Relaxed structures: SnBiSbTe4

In a sheet of SnBiSbTe4, every Bi atom was replaced by Sc or Ga. Each began in the structure of SnBiSbTe4, and the atoms and the in-plane lattice relaxed within its symmetry.

A sheet of SnBiSbTe4, relaxed in LDA (GPAW):
7
Lattice="4.283 0 0 -2.1415 3.7092 0 0 0 24.1827" pbc="T T F"
Te 0 0 6.584
Bi 0 2.473 8.296
Te 2.141 1.236 10.337
Sn 0 0 12.192
Te 0 2.473 14.036
Sb 2.141 1.236 15.966
Te 0 0 17.592

A sheet of SnScSbTe4, relaxed in LDA (GPAW):
7
Lattice="4.1952 0 0 -2.0976 3.6332 0 0 0 23.9046" pbc="T T F"
Te 0 0 6.791
Sc 0 2.422 8.204
Te 2.098 1.211 10.001
Sn 0 0 11.967
Te 0 2.422 13.812
Sb 2.098 1.211 15.793
Te 0 0 17.445

A sheet of SnGaSbTe4, unstable to distortion according to a learned potential, relaxed in LDA (GPAW):
7
Lattice="4.1532 0 0 -2.0766 3.5968 0 0 0 23.7557" pbc="T T F"
Te 0 0 6.833
Ga 0 2.398 8.128
Te 2.077 1.199 9.954
Sn 0 0 11.805
Te 0 2.398 13.703
Sb 2.077 1.199 15.685
Te 0 0 17.379
